Relaxed structures: Mg2CdY3Cu3

Biaxial strain was applied to Mg2CdY3Cu3 in the (001) plane. Positive strain is tensile. Indices refer to the conventional cell of the ordered crystal (Amm2). On the hexagonal axes of the simpler crystal in which Cd and Mg aren't told apart, (001) is of the type {11-20}. The atoms and the rest of the lattice relaxed, so that the only stress is the imposed one.

Mg2CdY3Cu3 (Amm2), relaxed in r2SCAN+D3(BJ)-ATM:
{"group": "Amm2", "cell": {"a": 3.924, "b": 12.829, "c": 7.412}, "sites": [["Cd", "2b", 0.5, 0, 0.7548], ["Cu", "2a", 0, 0, 0.0055], ["Cu", "4e", 0.5, 0.1684, 0.4974], ["Mg", "4e", 0.5, 0.1208, 0.1212], ["Y", "2a", 0, 0, 0.4207], ["Y", "4d", 0, 0.2042, 0.791]]}

Mg2CdY3Cu3 (Amm2), relaxed in HISS:
{"group": "Amm2", "cell": {"a": 3.952, "b": 13.046, "c": 7.539}, "sites": [["Cd", "2b", 0.5, 0, 0.7545], ["Cu", "2a", 0, 0, 0.0047], ["Cu", "4e", 0.5, 0.1681, 0.498], ["Mg", "4e", 0.5, 0.1207, 0.121], ["Y", "2a", 0, 0, 0.4223], ["Y", "4d", 0, 0.2039, 0.7903]]}

Mg2CdY3Cu3 (Amm2), -0.75% biaxial strain in the (001) plane, relaxed in r2SCAN:
{"group": "Amm2", "cell": {"a": 3.916, "b": 12.8, "c": 7.499}, "sites": [["Cd", "2b", 0.5, 0, 0.7544], ["Cu", "2a", 0, 0, 0.0051], ["Cu", "4e", 0.5, 0.1685, 0.4978], ["Mg", "4e", 0.5, 0.1208, 0.1208], ["Y", "2a", 0, 0, 0.4204], ["Y", "4d", 0, 0.2042, 0.7914]]}

Mg2CdY3Cu3 (Amm2), -0.75% biaxial strain in the (001) plane, relaxed in PBEsol:
{"group": "Amm2", "cell": {"a": 3.882, "b": 12.663, "c": 7.412}, "sites": [["Cd", "2b", 0.5, 0, 0.7528], ["Cu", "2a", 0, 0, 0.0042], ["Cu", "4e", 0.5, 0.1681, 0.4981], ["Mg", "4e", 0.5, 0.1218, 0.1216], ["Y", "2a", 0, 0, 0.4203], ["Y", "4d", 0, 0.2038, 0.7916]]}

Mg2CdY3Cu3 (Amm2), -0.75% biaxial strain in the (001) plane, relaxed in r2SCAN+D3(BJ)-ATM:
{"group": "Amm2", "cell": {"a": 3.895, "b": 12.733, "c": 7.465}, "sites": [["Cd", "2b", 0.5, 0, 0.7543], ["Cu", "2a", 0, 0, 0.0053], ["Cu", "4e", 0.5, 0.1685, 0.4977], ["Mg", "4e", 0.5, 0.121, 0.1209], ["Y", "2a", 0, 0, 0.4204], ["Y", "4d", 0, 0.2043, 0.7914]]}

Mg2CdY3Cu3 (Amm2), -0.75% biaxial strain in the (001) plane, relaxed in HISS:
{"group": "Amm2", "cell": {"a": 3.923, "b": 12.95, "c": 7.591}, "sites": [["Cd", "2b", 0.5, 0, 0.7541], ["Cu", "2a", 0, 0, 0.0045], ["Cu", "4e", 0.5, 0.1683, 0.4984], ["Mg", "4e", 0.5, 0.1208, 0.1208], ["Y", "2a", 0, 0, 0.4219], ["Y", "4d", 0, 0.204, 0.7906]]}

Mg2CdY3Cu3 (Amm2), -0.75% biaxial strain in the (001) plane, relaxed in HSE06:
{"group": "Amm2", "cell": {"a": 3.929, "b": 12.919, "c": 7.566}, "sites": [["Cd", "2b", 0.5, 0, 0.7539], ["Cu", "2a", 0, 0, 0.0055], ["Cu", "4e", 0.5, 0.1685, 0.498], ["Mg", "4e", 0.5, 0.1211, 0.1209], ["Y", "2a", 0, 0, 0.421], ["Y", "4d", 0, 0.204, 0.7909]]}

Mg2CdY3Cu3 (Amm2), -1.5% biaxial strain in the (001) plane, relaxed in r2SCAN:
{"group": "Amm2", "cell": {"a": 3.887, "b": 12.704, "c": 7.557}, "sites": [["Cd", "2b", 0.5, 0, 0.7538], ["Cu", "2a", 0, 0, 0.0046], ["Cu", "4e", 0.5, 0.1686, 0.4984], ["Mg", "4e", 0.5, 0.121, 0.1206], ["Y", "2a", 0, 0, 0.4201], ["Y", "4d", 0, 0.2044, 0.7918]]}

Mg2CdY3Cu3 (Amm2), -1.5% biaxial strain in the (001) plane, relaxed in PBEsol:
{"group": "Amm2", "cell": {"a": 3.852, "b": 12.567, "c": 7.471}, "sites": [["Cd", "2b", 0.5, 0, 0.7521], ["Cu", "2a", 0, 0, 0.0036], ["Cu", "4e", 0.5, 0.1682, 0.4985], ["Mg", "4e", 0.5, 0.1219, 0.1215], ["Y", "2a", 0, 0, 0.4199], ["Y", "4d", 0, 0.204, 0.7922]]}

Mg2CdY3Cu3 (Amm2), -1.5% biaxial strain in the (001) plane, relaxed in r2SCAN+D3(BJ)-ATM:
{"group": "Amm2", "cell": {"a": 3.865, "b": 12.637, "c": 7.522}, "sites": [["Cd", "2b", 0.5, 0, 0.7537], ["Cu", "2a", 0, 0, 0.0048], ["Cu", "4e", 0.5, 0.1685, 0.4983], ["Mg", "4e", 0.5, 0.1211, 0.1206], ["Y", "2a", 0, 0, 0.42], ["Y", "4d", 0, 0.2045, 0.7919]]}

Mg2CdY3Cu3 (Amm2), -1.5% biaxial strain in the (001) plane, relaxed in HISS:
{"group": "Amm2", "cell": {"a": 3.893, "b": 12.852, "c": 7.648}, "sites": [["Cd", "2b", 0.5, 0, 0.7535], ["Cu", "2a", 0, 0, 0.0039], ["Cu", "4e", 0.5, 0.1685, 0.4989], ["Mg", "4e", 0.5, 0.1209, 0.1206], ["Y", "2a", 0, 0, 0.4216], ["Y", "4d", 0, 0.2041, 0.791]]}

Mg2CdY3Cu3 (Amm2), -1.5% biaxial strain in the (001) plane, relaxed in HSE06:
{"group": "Amm2", "cell": {"a": 3.9, "b": 12.821, "c": 7.624}, "sites": [["Cd", "2b", 0.5, 0, 0.7533], ["Cu", "2a", 0, 0, 0.0049], ["Cu", "4e", 0.5, 0.1686, 0.4986], ["Mg", "4e", 0.5, 0.1212, 0.1207], ["Y", "2a", 0, 0, 0.4207], ["Y", "4d", 0, 0.2042, 0.7913]]}

Mg2CdY3Cu3 (Amm2), -2.25% biaxial strain in the (001) plane, relaxed in r2SCAN:
{"group": "Amm2", "cell": {"a": 3.857, "b": 12.607, "c": 7.618}, "sites": [["Cd", "2b", 0.5, 0, 0.753], ["Cu", "2a", 0, 0, 0.0038], ["Cu", "4e", 0.5, 0.1687, 0.499], ["Mg", "4e", 0.5, 0.121, 0.1203], ["Y", "2a", 0, 0, 0.4198], ["Y", "4d", 0, 0.2047, 0.7924]]}

Mg2CdY3Cu3 (Amm2), -2.25% biaxial strain in the (001) plane, relaxed in PBEsol:
{"group": "Amm2", "cell": {"a": 3.823, "b": 12.471, "c": 7.534}, "sites": [["Cd", "2b", 0.5, 0, 0.7513], ["Cu", "2a", 0, 0, 0.0026], ["Cu", "4e", 0.5, 0.1682, 0.4989], ["Mg", "4e", 0.5, 0.122, 0.1215], ["Y", "2a", 0, 0, 0.4195], ["Y", "4d", 0, 0.2043, 0.7929]]}

Mg2CdY3Cu3 (Amm2), -2.25% biaxial strain in the (001) plane, relaxed in r2SCAN+D3(BJ)-ATM:
{"group": "Amm2", "cell": {"a": 3.836, "b": 12.541, "c": 7.584}, "sites": [["Cd", "2b", 0.5, 0, 0.7529], ["Cu", "2a", 0, 0, 0.004], ["Cu", "4e", 0.5, 0.1686, 0.4989], ["Mg", "4e", 0.5, 0.1212, 0.1204], ["Y", "2a", 0, 0, 0.4195], ["Y", "4d", 0, 0.2048, 0.7925]]}

Mg2CdY3Cu3 (Amm2), -2.25% biaxial strain in the (001) plane, relaxed in HISS:
{"group": "Amm2", "cell": {"a": 3.863, "b": 12.754, "c": 7.709}, "sites": [["Cd", "2b", 0.5, 0, 0.7527], ["Cu", "2a", 0, 0, 0.0028], ["Cu", "4e", 0.5, 0.1686, 0.4995], ["Mg", "4e", 0.5, 0.121, 0.1205], ["Y", "2a", 0, 0, 0.4214], ["Y", "4d", 0, 0.2043, 0.7915]]}

Mg2CdY3Cu3 (Amm2), -2.25% biaxial strain in the (001) plane, relaxed in HSE06:
{"group": "Amm2", "cell": {"a": 3.87, "b": 12.723, "c": 7.685}, "sites": [["Cd", "2b", 0.5, 0, 0.7525], ["Cu", "2a", 0, 0, 0.004], ["Cu", "4e", 0.5, 0.1687, 0.4992], ["Mg", "4e", 0.5, 0.1213, 0.1205], ["Y", "2a", 0, 0, 0.4203], ["Y", "4d", 0, 0.2044, 0.7918]]}

Mg2CdY3Cu3 (Amm2), -2.25% biaxial strain in the (001) plane, other dimensions held, relaxed in r2SCAN:
{"group": "Amm2", "cell": {"a": 3.857, "b": 12.607, "c": 7.444}, "sites": [["Cd", "2b", 0.5, 0, 0.754], ["Cu", "2a", 0, 0, 0.0059], ["Cu", "4e", 0.5, 0.1685, 0.498], ["Mg", "4e", 0.5, 0.1212, 0.1207], ["Y", "2a", 0, 0, 0.4195], ["Y", "4d", 0, 0.2045, 0.7916]]}

Mg2CdY3Cu3 (Amm2), -2.25% biaxial strain in the (001) plane, other dimensions held, relaxed in PBEsol:
{"group": "Amm2", "cell": {"a": 3.823, "b": 12.471, "c": 7.357}, "sites": [["Cd", "2b", 0.5, 0, 0.7524], ["Cu", "2a", 0, 0, 0.005], ["Cu", "4e", 0.5, 0.1681, 0.4981], ["Mg", "4e", 0.5, 0.1222, 0.1216], ["Y", "2a", 0, 0, 0.4193], ["Y", "4d", 0, 0.2042, 0.792]]}

Mg2CdY3Cu3 (Amm2), -2.25% biaxial strain in the (001) plane, other dimensions held, relaxed in r2SCAN+D3(BJ)-ATM:
{"group": "Amm2", "cell": {"a": 3.836, "b": 12.541, "c": 7.412}, "sites": [["Cd", "2b", 0.5, 0, 0.7539], ["Cu", "2a", 0, 0, 0.0061], ["Cu", "4e", 0.5, 0.1684, 0.4979], ["Mg", "4e", 0.5, 0.1213, 0.1208], ["Y", "2a", 0, 0, 0.4194], ["Y", "4d", 0, 0.2047, 0.7916]]}

Mg2CdY3Cu3 (Amm2), -2.25% biaxial strain in the (001) plane, other dimensions held, relaxed in HISS:
{"group": "Amm2", "cell": {"a": 3.863, "b": 12.754, "c": 7.538}, "sites": [["Cd", "2b", 0.5, 0, 0.7537], ["Cu", "2a", 0, 0, 0.0051], ["Cu", "4e", 0.5, 0.1683, 0.4986], ["Mg", "4e", 0.5, 0.1211, 0.1206], ["Y", "2a", 0, 0, 0.421], ["Y", "4d", 0, 0.2043, 0.7909]]}

Mg2CdY3Cu3 (Amm2), -2.25% biaxial strain in the (001) plane, other dimensions held, relaxed in HSE06:
{"group": "Amm2", "cell": {"a": 3.87, "b": 12.723, "c": 7.513}, "sites": [["Cd", "2b", 0.5, 0, 0.7535], ["Cu", "2a", 0, 0, 0.0061], ["Cu", "4e", 0.5, 0.1685, 0.4982], ["Mg", "4e", 0.5, 0.1214, 0.1208], ["Y", "2a", 0, 0, 0.4201], ["Y", "4d", 0, 0.2043, 0.7912]]}
